Relaxed structures: ZrCrSb

A uniaxial stress strained ZrCrSb along [010]. Positive strain is tensile. The atoms and the rest of the lattice relaxed, so that the only stress is the imposed one.

ZrCrSb (Pnma), -0.8% uniaxial strain along [010], spin-polarized, relaxed in r2SCAN:
{"group": "Pnma", "cell": {"a": 6.985, "b": 4.112, "c": 8.317}, "sites": [["Cr", "4c", 0.1386, 0.25, 0.4409], ["Sb", "4c", 0.2382, 0.75, 0.6322], ["Zr", "4c", 0.0308, 0.25, 0.8265]]}

ZrCrSb (Pnma), -0.8% uniaxial strain along [010], spin-polarized, relaxed in PBEsol:
{"group": "Pnma", "cell": {"a": 6.866, "b": 4.056, "c": 8.047}, "sites": [["Cr", "4c", 0.1322, 0.25, 0.4445], ["Sb", "4c", 0.2412, 0.75, 0.6306], ["Zr", "4c", 0.0321, 0.25, 0.8201]]}

ZrCrSb (Pnma), -0.8% uniaxial strain along [010], spin-polarized, relaxed in r2SCAN+rVV10:
{"group": "Pnma", "cell": {"a": 6.957, "b": 4.101, "c": 8.278}, "sites": [["Cr", "4c", 0.1387, 0.25, 0.441], ["Sb", "4c", 0.2382, 0.75, 0.6319], ["Zr", "4c", 0.0307, 0.25, 0.8261]]}

ZrCrSb (Pnma), +0.8% uniaxial strain along [010], spin-polarized, relaxed in r2SCAN:
{"group": "Pnma", "cell": {"a": 6.936, "b": 4.179, "c": 8.279}, "sites": [["Cr", "4c", 0.1411, 0.25, 0.4419], ["Sb", "4c", 0.238, 0.75, 0.6312], ["Zr", "4c", 0.0295, 0.25, 0.8249]]}

ZrCrSb (Pnma), +0.8% uniaxial strain along [010], spin-polarized, relaxed in PBEsol:
{"group": "Pnma", "cell": {"a": 6.815, "b": 4.121, "c": 8.013}, "sites": [["Cr", "4c", 0.136, 0.25, 0.4454], ["Sb", "4c", 0.2401, 0.75, 0.6299], ["Zr", "4c", 0.0302, 0.25, 0.8189]]}

ZrCrSb (Pnma), +0.8% uniaxial strain along [010], spin-polarized, relaxed in r2SCAN+rVV10:
{"group": "Pnma", "cell": {"a": 6.907, "b": 4.167, "c": 8.241}, "sites": [["Cr", "4c", 0.1413, 0.25, 0.442], ["Sb", "4c", 0.238, 0.75, 0.6309], ["Zr", "4c", 0.0295, 0.25, 0.8244]]}

ZrCrSb (Pnma), +1.6% uniaxial strain along [010], spin-polarized, relaxed in r2SCAN:
{"group": "Pnma", "cell": {"a": 6.913, "b": 4.212, "c": 8.261}, "sites": [["Cr", "4c", 0.1424, 0.25, 0.4425], ["Sb", "4c", 0.2379, 0.75, 0.6308], ["Zr", "4c", 0.0289, 0.25, 0.8242]]}

ZrCrSb (Pnma), +1.6% uniaxial strain along [010], spin-polarized, relaxed in PBEsol:
{"group": "Pnma", "cell": {"a": 6.791, "b": 4.154, "c": 7.995}, "sites": [["Cr", "4c", 0.1374, 0.25, 0.446], ["Sb", "4c", 0.2398, 0.75, 0.6297], ["Zr", "4c", 0.0294, 0.25, 0.8183]]}

ZrCrSb (Pnma), +1.6% uniaxial strain along [010], spin-polarized, relaxed in r2SCAN+rVV10:
{"group": "Pnma", "cell": {"a": 6.884, "b": 4.2, "c": 8.223}, "sites": [["Cr", "4c", 0.1425, 0.25, 0.4426], ["Sb", "4c", 0.2379, 0.75, 0.6305], ["Zr", "4c", 0.0288, 0.25, 0.8237]]}

ZrCrSb (Pnma), +1.6% uniaxial strain along [010], other dimensions held, spin-polarized, relaxed in r2SCAN:
{"group": "Pnma", "cell": {"a": 6.96, "b": 4.212, "c": 8.298}, "sites": [["Cr", "4c", 0.1414, 0.25, 0.4423], ["Sb", "4c", 0.2379, 0.75, 0.6313], ["Zr", "4c", 0.029, 0.25, 0.825]]}

ZrCrSb (Pnma), +1.6% uniaxial strain along [010], other dimensions held, spin-polarized, relaxed in PBEsol:
{"group": "Pnma", "cell": {"a": 6.841, "b": 4.154, "c": 8.03}, "sites": [["Cr", "4c", 0.1358, 0.25, 0.4459], ["Sb", "4c", 0.2401, 0.75, 0.6301], ["Zr", "4c", 0.0296, 0.25, 0.8188]]}

ZrCrSb (Pnma), +1.6% uniaxial strain along [010], other dimensions held, spin-polarized, relaxed in r2SCAN+rVV10:
{"group": "Pnma", "cell": {"a": 6.932, "b": 4.2, "c": 8.26}, "sites": [["Cr", "4c", 0.1416, 0.25, 0.4424], ["Sb", "4c", 0.2379, 0.75, 0.631], ["Zr", "4c", 0.0289, 0.25, 0.8245]]}
